Computed properties of Ag2Cu2PCl (P4mm)

The starting structure is that of AgCuSe (Pmmn), with Se replaced by equal parts of P and Cl in one ordered arrangement.

How was it computed?
We optimised the atoms and lattice with plane-wave LDA, keeping the symmetry. For comparison we relaxed it with r2SCAN.

Computing times, on virtual CPUs of a shared Intel Xeon (Granite Rapids) server
Method | k-points | One run
LDA | 9×9×6 | 77 s on 1 CPU
r2SCAN | 9×9×6 | 2 min on 1 CPU
One run is the wall time to compute the 6-atom cell from scratch, at fixed geometry with those k-points, plus any analysis of its bands, orbitals and charges, which differs between methods.

A machine-learned potential finds that this structure, once disturbed, distorts and gains at least 102 meV per atom. The density of states is a broadened average over interpolated bands, and can be 20% or more from the value at the Fermi level itself. The formation energy's elemental references include orthorhombic P.

Where are the atoms?
The crystal is tetragonal, P4mm (No. 99), with a = 4.037 Å, c = 5.801 Å. Its sites are P 1b (1/2, 1/2, 0.775); Cl 1a (0, 0, 0.282); Cu 2c (0, 1/2, 0.965); Ag 1a (0, 0, 0.699), 1b (1/2, 1/2, 0.316).

What does the calculation predict?
Property | LDA | r2SCAN
Formation energy (eV/atom) | 0.028 | −0.046
Volume per atom (Å³) | 15.76 | 18.40
Density of states at E_F (states/eV per atom) | 0.15 | 0.13

It has no band gap in LDA. The machine-learned potential SevenNet-0 has no result, as it relaxes the parent to another structure.

What is known of its stability?
In LDA it is unstable against its elements.